Relaxed structures: Co3Al8

Films of Co3Al8 with (100) faces were cut to different thicknesses. Each has the bulk's composition, and bare surfaces. Indices refer to the conventional cell of the ordered crystal (C2/m). On the cubic axes of the simpler crystal in which Al and Co aren't told apart, (100) is of the type {510}. The in-plane lattice was held at the bulk's, and all atoms relaxed.

The (100) surface of Co3Al8 (C2/m), 8.0 Å film, relaxed in LDA (VASP):
22
Lattice="3.6242 0 0 0 9.6711 0 0 0 20.5645" pbc="T T F"
Al 0 4.175 6.505
Al 0 1.64 6.957
Al 1.812 5.9 7.067
Al 0 8.677 7.155
Co 1.812 3.165 7.596
Co 1.812 7.813 8.469
Al 0 6.337 8.904
Al 1.812 1.261 9.116
Al 0 3.415 9.254
Co 1.812 5.068 9.67
Al 0 8.967 9.757
Al 1.812 7.212 10.808
Co 0 1.439 10.894
Al 1.812 3.093 11.31
Al 0 5.246 11.449
Al 1.812 0.171 11.66
Co 0 8.365 12.095
Co 0 3.343 12.968
Al 1.812 7.502 13.41
Al 0 0.608 13.497
Al 1.812 4.868 13.608
Al 1.812 2.333 14.059
